Relaxed structures: LaZrTe3

One point defect at a time was put into LaZrTe3: Zr vacancy; Te vacancy (3-fold site). The perfect cell has 30 atoms. Its lattice was held, and the atoms relaxed.

A neutral Zr vacancy in LaZrTe3 (C2/m), 30-atom cell, relaxed in r2SCAN:
29
Lattice="7.9024 6.2863 0.0131 -7.9024 6.2863 -0.0131 1.1719 6.2863 9.5678" pbc="T T T"
Te -2.106 4.191 0.495
Te 5.8 6.368 0.533
Te -2.102 8.3 0.52
Zr 3.043 6.224 1.222
Zr -4.86 8.444 1.209
Zr 3.022 10.477 1.331
Te 0.642 6.306 2.884
Te -7.26 8.362 2.871
Te 0.623 10.477 2.92
Te -3.965 10.477 3.141
Te -4.025 6.274 3.207
Te 3.878 8.394 3.22
La -1.493 8.348 3.962
La -1.493 12.606 3.962
La 6.502 10.477 4.095
La -5.282 8.405 5.538
La 2.621 6.263 5.551
La 2.693 10.477 5.627
Te -2.713 10.477 6.345
Te 5.171 8.346 6.387
Te 5.171 12.609 6.387
Te 8.484 10.477 6.611
Te 0.552 8.402 6.668
Te 0.552 12.552 6.668
Zr -1.822 8.321 8.271
Zr -1.822 12.634 8.271
Te 3.184 10.477 9.096
Te -4.644 12.556 9.067
Te 3.258 14.685 9.08

A neutral Zr vacancy in LaZrTe3 (C2/m), 30-atom cell, relaxed in PBEsol:
29
Lattice="7.7363 6.1439 -0.0302 -7.7363 6.1439 0.0302 1.0952 6.1439 9.3613" pbc="T T T"
Te 5.749 6.217 0.525
Te -1.974 4.096 0.556
Te -1.988 8.119 0.555
Zr 2.997 6.091 1.15
Zr -4.739 8.244 1.18
Zr 2.98 10.24 1.239
Te 0.616 6.17 2.763
Te -7.12 8.166 2.793
Te 0.585 10.24 2.779
Te 3.782 8.189 3.133
Te -3.884 10.24 3.098
Te -3.955 6.146 3.163
La -1.478 8.159 3.928
La -1.478 12.32 3.928
La 6.32 10.24 3.958
La 2.551 6.129 5.414
La -5.186 8.207 5.444
La 2.587 10.24 5.448
Te -2.691 10.24 6.224
Te 5.032 8.216 6.267
Te 5.032 12.264 6.267
Te 8.25 10.24 6.479
Te 0.505 8.21 6.596
Te 0.505 12.269 6.596
Zr -1.867 8.158 8.136
Zr -1.867 12.322 8.136
Te 2.998 10.24 8.832
Te -4.685 12.267 8.848
Te 3.051 14.356 8.818

A neutral Te vacancy (3-fold site) in LaZrTe3 (C2/m), 30-atom cell, relaxed in r2SCAN:
29
Lattice="7.9024 6.2863 0.0131 -7.9024 6.2863 -0.0131 1.1719 6.2863 9.5678" pbc="T T T"
Te -1.943 4.191 0.484
Te 5.966 6.342 0.479
Te -1.937 8.326 0.466
Zr -4.718 8.325 1.246
Zr 3.156 10.477 1.183
Zr 3.185 6.343 1.259
Te -7.212 8.396 2.842
Te 0.636 10.477 2.803
Te 0.69 6.272 2.855
Te -3.939 6.29 3.18
Te 3.963 8.378 3.193
Te -4.013 10.477 3.165
La -1.396 4.191 4.037
La -1.438 8.388 3.955
La -1.438 12.566 3.955
La 2.514 10.477 5.409
La 2.597 6.287 5.584
La 2.597 14.667 5.584
Te -2.753 10.477 6.342
Te 5.037 8.465 6.505
Te 5.037 12.489 6.505
Te 0.477 8.392 6.64
Te 0.477 12.562 6.64
Te 8.418 10.477 6.749
Zr -1.951 8.45 8.365
Zr -1.951 12.505 8.365
Zr 6.011 10.477 8.462
Te -4.752 12.601 9.107
Te 3.151 14.64 9.12

A neutral Te vacancy (3-fold site) in LaZrTe3 (C2/m), 30-atom cell, relaxed in PBEsol:
29
Lattice="7.7363 6.1439 -0.0302 -7.7363 6.1439 0.0302 1.0952 6.1439 9.3613" pbc="T T T"
Te -1.879 4.096 0.545
Te 5.906 6.199 0.489
Te -1.831 8.137 0.519
Zr 3.065 10.24 1.144
Zr 3.123 6.3 1.205
Zr -4.613 8.036 1.236
Te 0.649 2.051 2.71
Te 0.649 6.141 2.71
Te 0.604 10.24 2.714
Te 3.859 8.214 3.134
Te -3.97 10.24 3.072
Te -3.877 6.122 3.164
La -1.447 8.196 3.91
La -1.447 12.284 3.91
La -1.393 4.096 3.973
La 2.437 10.24 5.32
La 2.528 6.145 5.407
La 2.528 14.334 5.407
Te -2.73 10.24 6.2
Te 4.899 8.265 6.336
Te 4.899 12.215 6.336
Te 0.434 8.19 6.566
Te 0.434 12.29 6.566
Te 0.49 16.384 6.652
Zr -1.975 8.246 8.214
Zr 5.901 10.24 8.227
Zr -1.975 12.234 8.214
Te 2.95 14.343 8.84
Te -4.786 12.281 8.87
